Relaxed structures: La4GePTe2

The Ge and Te atoms of La4GePTe2 were arranged in different patterns on the sites that they share. All patterns used one cell of 16 atoms with 6 of these sites, and the atoms and the lattice relaxed.

La4GePTe2 (P2/m), relaxed in PBEsol:
{"group": "P2/m", "cell": {"a": 7.571, "b": 4.379, "c": 7.758, "beta": 109.05}, "sites": [["Ge", "1a", 0, 0, 0], ["La", "2m", 0.2617, 0, 0.7782], ["La", "2n", 0.2441, 0.5, 0.2253], ["P", "1e", 0.5, 0.5, 0], ["Te", "1f", 0, 0.5, 0.5], ["Te", "1g", 0.5, 0, 0.5]]}

La4GePTe2 (Cmmm), relaxed in PBEsol:
{"group": "Cmmm", "cell": {"a": 8.85, "b": 12.456, "c": 4.411}, "sites": [["Ge", "2c", 0, 0.5, 0.5], ["La", "4g", 0.2446, 0, 0], ["La", "4j", 0, 0.2473, 0.5], ["P", "2d", 0, 0, 0.5], ["Te", "4e", 0.25, 0.25, 0]]}

La4GePTe2 (Imma), Imma order with 62% unlike pairs, relaxed in PBEsol:
{"group": "Imma", "cell": {"a": 8.759, "b": 12.478, "c": 8.864}, "sites": [["Ge", "4a", 0, 0, 0], ["La", "4e", 0, 0.25, 0.5239], ["La", "4e", 0, 0.25, 0.9828], ["La", "8g", 0.25, 0.0096, 0.75], ["P", "4d", 0.25, 0.25, 0.75], ["Te", "4b", 0, 0, 0.5], ["Te", "4c", 0.25, 0.25, 0.25]]}

La4GePTe2 (Imma), Imma order with 46% unlike pairs, relaxed in r2SCAN:
{"group": "Imma", "cell": {"a": 8.954, "b": 8.985, "c": 12.683}, "sites": [["Ge", "4a", 0, 0, 0], ["La", "8h", 0, 0.0202, 0.7593], ["La", "8i", 0.2329, 0.25, 0.9906], ["P", "4d", 0.25, 0.25, 0.75], ["Te", "4b", 0, 0, 0.5], ["Te", "4c", 0.25, 0.25, 0.25]]}

La4GePTe2 (Imma), Imma order with 46% unlike pairs, relaxed in PBEsol:
{"group": "Imma", "cell": {"a": 8.801, "b": 8.853, "c": 12.482}, "sites": [["Ge", "4a", 0, 0, 0], ["La", "8h", 0, 0.0195, 0.2419], ["La", "8i", 0.2349, 0.25, 0.0092], ["P", "4c", 0.25, 0.25, 0.25], ["Te", "4b", 0, 0, 0.5], ["Te", "4d", 0.25, 0.25, 0.75]]}
